Relaxed structures: Cs4HClBr2

In Cs4HClBr2, one Br atom in 8 (site 2 of 2) was replaced by S, Te or I. All runs used one cell of 32 atoms, in which the atoms and the lattice relaxed.

Cs4HClBr2 (P2/m), relaxed in HSE06:
{"group": "P2/m", "cell": {"a": 8.662, "b": 5.003, "c": 8.698, "beta": 109.31}, "sites": [["Br", "1f", 0, 0.5, 0.5], ["Br", "1g", 0.5, 0, 0.5], ["Cl", "1e", 0.5, 0.5, 0], ["Cs", "2m", 0.2475, 0, 0.7676], ["Cs", "2n", 0.2364, 0.5, 0.2291], ["H", "1a", 0, 0, 0]]}

Cs4HClBr2 (P2/m), relaxed in r2SCAN+D4:
{"group": "P2/m", "cell": {"a": 8.581, "b": 4.953, "c": 8.626, "beta": 109.27}, "sites": [["Br", "1f", 0, 0.5, 0.5], ["Br", "1g", 0.5, 0, 0.5], ["Cl", "1e", 0.5, 0.5, 0], ["Cs", "2m", 0.247, 0, 0.7693], ["Cs", "2n", 0.2346, 0.5, 0.2268], ["H", "1a", 0, 0, 0]]}

S substituting for Br (site 2 of 2) in Cs4HClBr2 (P2/m), 1 in 8, spin-polarized, relaxed in HSE06:
{"group": "C2/m", "cell": {"a": 17.207, "b": 20.055, "c": 10.017, "beta": 124.78}, "sites": [["Br", "2d", 0, 0.5, 0.5], ["Br", "4h", 0, 0.2512, 0.5], ["Br", "8j", 0.2476, 0.1239, 0.4999], ["Cl", "8j", 0.2481, 0.3745, 0.9978], ["Cs", "4i", 0.2394, 0, 0.2321], ["Cs", "4i", 0.2417, 0.5, 0.2301], ["Cs", "8j", 0.0022, 0.3752, 0.7698], ["Cs", "8j", 0.0061, 0.1246, 0.7697], ["Cs", "8j", 0.239, 0.2495, 0.2327], ["H", "2a", 0, 0, 0], ["H", "2b", 0, 0.5, 0], ["H", "4g", 0, 0.2508, 0], ["S", "2c", 0, 0, 0.5]]}

S substituting for Br (site 2 of 2) in Cs4HClBr2 (P2/m), 1 in 8, spin-polarized, relaxed in PBEsol:
{"group": "C2/m", "cell": {"a": 16.948, "b": 19.655, "c": 9.79, "beta": 125.24}, "sites": [["Br", "2d", 0, 0.5, 0.5], ["Br", "4h", 0, 0.2517, 0.5], ["Br", "8j", 0.2483, 0.3745, 0.4991], ["Cl", "8j", 0.2493, 0.3747, 0.9987], ["Cs", "4i", 0.2378, 0, 0.2299], ["Cs", "4i", 0.2454, 0, 0.7527], ["Cs", "8j", 0.0033, 0.1193, 0.7585], ["Cs", "8j", 0.0044, 0.3755, 0.7708], ["Cs", "8j", 0.2393, 0.2498, 0.2311], ["H", "2a", 0, 0, 0], ["H", "2b", 0, 0.5, 0], ["H", "4g", 0, 0.2519, 0], ["S", "2c", 0, 0, 0.5]]}

S substituting for Br (site 2 of 2) in Cs4HClBr2 (P2/m), 1 in 8, spin-polarized, relaxed in r2SCAN:
{"group": "C2/m", "cell": {"a": 17.146, "b": 19.977, "c": 9.961, "beta": 124.88}, "sites": [["Br", "2d", 0, 0.5, 0.5], ["Br", "4h", 0, 0.2513, 0.5], ["Br", "8j", 0.2484, 0.1241, 0.4998], ["Cl", "8j", 0.2481, 0.3744, 0.998], ["Cs", "4i", 0.2388, 0, 0.2301], ["Cs", "4i", 0.2463, 0.5, 0.2355], ["Cs", "8j", 0.0027, 0.3751, 0.7712], ["Cs", "8j", 0.0057, 0.124, 0.77], ["Cs", "8j", 0.2385, 0.2496, 0.2314], ["H", "2a", 0, 0, 0], ["H", "2b", 0, 0.5, 0], ["H", "4g", 0, 0.2506, 0], ["S", "2c", 0, 0, 0.5]]}

S substituting for Br (site 2 of 2) in Cs4HClBr2 (P2/m), 1 in 8, spin-polarized, relaxed in r2SCAN+D4:
{"group": "C2/m", "cell": {"a": 17.048, "b": 19.874, "c": 9.922, "beta": 124.78}, "sites": [["Br", "2d", 0, 0.5, 0.5], ["Br", "4h", 0, 0.2514, 0.5], ["Br", "8j", 0.2484, 0.1241, 0.4997], ["Cl", "8j", 0.248, 0.3744, 0.9979], ["Cs", "4i", 0.2383, 0, 0.2295], ["Cs", "4i", 0.245, 0.5, 0.2341], ["Cs", "8j", 0.0026, 0.3752, 0.7721], ["Cs", "8j", 0.0057, 0.1241, 0.7707], ["Cs", "8j", 0.2381, 0.2495, 0.2311], ["H", "2a", 0, 0, 0], ["H", "2b", 0, 0.5, 0], ["H", "4g", 0, 0.2502, 0], ["S", "2c", 0, 0, 0.5]]}

Te substituting for Br (site 2 of 2) in Cs4HClBr2 (P2/m), 1 in 8, spin-polarized, relaxed in HSE06:
{"group": "C2/m", "cell": {"a": 17.257, "b": 20.158, "c": 10.063, "beta": 124.67}, "sites": [["Br", "2d", 0, 0.5, 0.5], ["Br", "4h", 0, 0.2522, 0.5], ["Br", "8j", 0.2469, 0.1238, 0.4981], ["Cl", "8j", 0.2464, 0.3735, 0.9941], ["Cs", "4i", 0.2293, 0.5, 0.2165], ["Cs", "4i", 0.2369, 0, 0.2292], ["Cs", "8j", 0.0013, 0.3753, 0.7661], ["Cs", "8j", 0.0072, 0.1315, 0.782], ["Cs", "8j", 0.2425, 0.251, 0.2368], ["H", "2a", 0, 0, 0], ["H", "2b", 0, 0.5, 0], ["H", "4g", 0, 0.2535, 0], ["Te", "2c", 0, 0, 0.5]]}

Te substituting for Br (site 2 of 2) in Cs4HClBr2 (P2/m), 1 in 8, spin-polarized, relaxed in PBEsol:
{"group": "C2/m", "cell": {"a": 16.976, "b": 19.74, "c": 9.818, "beta": 125.04}, "sites": [["Br", "2d", 0, 0.5, 0.5], ["Br", "4h", 0, 0.2523, 0.5], ["Br", "8j", 0.2493, 0.3746, 0.5012], ["Cl", "8j", 0.2479, 0.3739, 0.9956], ["Cs", "4i", 0.2342, 0.5, 0.2259], ["Cs", "4i", 0.2361, 0, 0.2276], ["Cs", "8j", 0.0034, 0.3757, 0.7684], ["Cs", "8j", 0.0044, 0.1296, 0.7764], ["Cs", "8j", 0.2425, 0.2512, 0.235], ["H", "2a", 0, 0, 0], ["H", "2b", 0, 0.5, 0], ["H", "4g", 0, 0.2516, 0], ["Te", "2c", 0, 0, 0.5]]}

Te substituting for Br (site 2 of 2) in Cs4HClBr2 (P2/m), 1 in 8, spin-polarized, relaxed in r2SCAN:
{"group": "C2/m", "cell": {"a": 17.18, "b": 20.08, "c": 9.997, "beta": 124.71}, "sites": [["Br", "2d", 0, 0.5, 0.5], ["Br", "4h", 0, 0.2525, 0.5], ["Br", "8j", 0.2469, 0.1238, 0.4971], ["Cl", "8j", 0.2462, 0.3734, 0.9941], ["Cs", "4i", 0.23, 0.5, 0.2177], ["Cs", "4i", 0.2365, 0, 0.227], ["Cs", "8j", 0.0013, 0.3756, 0.7675], ["Cs", "8j", 0.0073, 0.1319, 0.7836], ["Cs", "8j", 0.2419, 0.2511, 0.2357], ["H", "2a", 0, 0, 0], ["H", "2b", 0, 0.5, 0], ["H", "4g", 0, 0.2543, 0], ["Te", "2c", 0, 0, 0.5]]}

Te substituting for Br (site 2 of 2) in Cs4HClBr2 (P2/m), 1 in 8, spin-polarized, relaxed in r2SCAN+D4:
{"group": "C2/m", "cell": {"a": 17.084, "b": 19.963, "c": 9.961, "beta": 124.63}, "sites": [["Br", "2d", 0, 0.5, 0.5], ["Br", "4h", 0, 0.2525, 0.5], ["Br", "8j", 0.2467, 0.1236, 0.4969], ["Cl", "8j", 0.2461, 0.3734, 0.9941], ["Cs", "4i", 0.2295, 0.5, 0.2172], ["Cs", "4i", 0.236, 0, 0.2262], ["Cs", "8j", 0.0011, 0.3757, 0.7683], ["Cs", "8j", 0.0075, 0.1319, 0.7846], ["Cs", "8j", 0.2413, 0.2511, 0.2353], ["H", "2a", 0, 0, 0], ["H", "2b", 0, 0.5, 0], ["H", "4g", 0, 0.2545, 0], ["Te", "2c", 0, 0, 0.5]]}

I substituting for Br (site 2 of 2) in Cs4HClBr2 (P2/m), 1 in 8, relaxed in HSE06:
{"group": "C2/m", "cell": {"a": 17.378, "b": 20.067, "c": 10.082, "beta": 125.17}, "sites": [["Br", "2d", 0, 0.5, 0.5], ["Br", "4h", 0, 0.2503, 0.5], ["Br", "8j", 0.2498, 0.3748, 0.5009], ["Cl", "8j", 0.2492, 0.3745, 0.9979], ["Cs", "4i", 0.2313, 0.5, 0.2236], ["Cs", "4i", 0.2386, 0, 0.2309], ["Cs", "8j", 0.0034, 0.3749, 0.7686], ["Cs", "8j", 0.0039, 0.1294, 0.779], ["Cs", "8j", 0.2424, 0.2511, 0.2351], ["H", "2a", 0, 0, 0], ["H", "2b", 0, 0.5, 0], ["H", "4g", 0, 0.2517, 0], ["I", "2c", 0, 0, 0.5]]}

I substituting for Br (site 2 of 2) in Cs4HClBr2 (P2/m), 1 in 8, relaxed in PBEsol:
{"group": "C2/m", "cell": {"a": 16.998, "b": 19.626, "c": 9.871, "beta": 125.15}, "sites": [["Br", "2d", 0, 0.5, 0.5], ["Br", "4h", 0, 0.2502, 0.5], ["Br", "8j", 0.2499, 0.1251, 0.4989], ["Cl", "8j", 0.2494, 0.3746, 0.9983], ["Cs", "4i", 0.2304, 0.5, 0.2224], ["Cs", "4i", 0.2378, 0, 0.2299], ["Cs", "8j", 0.0035, 0.375, 0.7699], ["Cs", "8j", 0.0041, 0.1296, 0.7805], ["Cs", "8j", 0.2415, 0.251, 0.234], ["H", "2a", 0, 0, 0], ["H", "2b", 0, 0.5, 0], ["H", "4g", 0, 0.2525, 0], ["I", "2c", 0, 0, 0.5]]}

I substituting for Br (site 2 of 2) in Cs4HClBr2 (P2/m), 1 in 8, relaxed in r2SCAN:
{"group": "C2/m", "cell": {"a": 17.306, "b": 19.973, "c": 10.028, "beta": 125.22}, "sites": [["Br", "2d", 0, 0.5, 0.5], ["Br", "4h", 0, 0.2503, 0.5], ["Br", "8j", 0.2499, 0.1252, 0.4988], ["Cl", "8j", 0.2494, 0.3746, 0.9982], ["Cs", "4i", 0.2302, 0.5, 0.2219], ["Cs", "4i", 0.2379, 0, 0.2296], ["Cs", "8j", 0.0037, 0.3751, 0.7703], ["Cs", "8j", 0.0042, 0.1298, 0.7812], ["Cs", "8j", 0.2417, 0.2511, 0.2338], ["H", "2a", 0, 0, 0], ["H", "2b", 0, 0.5, 0], ["H", "4g", 0, 0.2528, 0], ["I", "2c", 0, 0, 0.5]]}

I substituting for Br (site 2 of 2) in Cs4HClBr2 (P2/m), 1 in 8, relaxed in r2SCAN+D4:
{"group": "C2/m", "cell": {"a": 17.212, "b": 19.857, "c": 9.994, "beta": 125.16}, "sites": [["Br", "2d", 0, 0.5, 0.5], ["Br", "4h", 0, 0.2503, 0.5], ["Br", "8j", 0.2499, 0.1251, 0.4988], ["Cl", "8j", 0.2495, 0.3746, 0.9983], ["Cs", "4i", 0.2297, 0.5, 0.2214], ["Cs", "4i", 0.2374, 0, 0.229], ["Cs", "8j", 0.0037, 0.3752, 0.7711], ["Cs", "8j", 0.0042, 0.1298, 0.782], ["Cs", "8j", 0.2411, 0.2511, 0.2332], ["H", "2a", 0, 0, 0], ["H", "2b", 0, 0.5, 0], ["H", "4g", 0, 0.2531, 0], ["I", "2c", 0, 0, 0.5]]}
